Trigonal Hf2Au2InGa from first principles

This crystal was derived from HfAuIn (F-43m) by making a 1 + 1 superlattice of In and Ga (111) planes.

VASP relaxed the cell in r2SCAN, with PBE PAW potentials (Ga_d, In_d, Hf_pv, Au), a 450 eV cutoff, Gaussian smearing of 0.02 eV. That geometry also served for the hybrid HSE06 (VASP). A copy was also relaxed with PBEsol (VASP).

Computing times, on virtual CPUs of a shared Intel Xeon server
Method | k-points | One run
r2SCAN (VASP) | 7×7×7 | not given
r2SCAN (GPAW) | 7×7×7 | 7.2 min on 8 CPUs
PBEsol (VASP) | 7×7×7 | not given
SCAN (GPAW) | 7×7×7 | 11 min on 8 CPUs
HSE06 (VASP) | 4×4×4 | not given
HSE12 (VASP) | 4×4×4 | not given
One run is the wall time to compute the 6-atom cell from scratch, at fixed geometry with those k-points, plus any analysis of its bands, orbitals and charges, which differs between methods. Semilocal runs correct the energies, forces and stresses of HSE12 (VASP) for a coarse k-mesh, and a single run's time leaves them out.

{"space_group": "R3m (No. 160, hexagonal axes)", "abc_angstrom": [4.467, 4.467, 21.923], "angles": [90, 90, 120], "sites": [["Ga", "3a", 0, 0, 0.2501], ["In", "3a", 0, 0, 0.7503], ["Hf", "3a", 0, 0, 0.9984], ["Hf", "3a", 0, 0, 0.5018], ["Au", "3a", 0, 0, 0.8768], ["Au", "3a", 0, 0, 0.3726]]}

Property | Method and value
Band gap (eV) | r2SCAN gives 0.57, HSE06 gives 0.70, PBEsol gives 0.44
Formation energy (eV/atom) | r2SCAN gives −0.541, PBEsol gives −0.480
Volume per atom (Å³) | r2SCAN gives 21.05, PBEsol gives 20.69
Bulk modulus (GPa) | r2SCAN gives 132, PBEsol gives 132
Harmonic-mean electron mass (m_e) | r2SCAN gives 0.387, PBEsol gives 0.327
Harmonic-mean hole mass (m_e) | r2SCAN gives 0.51, PBEsol gives 0.73

In r2SCAN the gap is indirect; the valence edge is mainly Hf d and Au p; the conduction edge is mainly Hf d and Au d. In GPAW, r2SCAN gives a harmonic-mean hole mass of 0.69 m_e. SCAN in the program GPAW disagrees on the formation energy, giving −0.735 eV/atom.

At 0 K, PBEsol finds no imaginary vibration at the zone centre.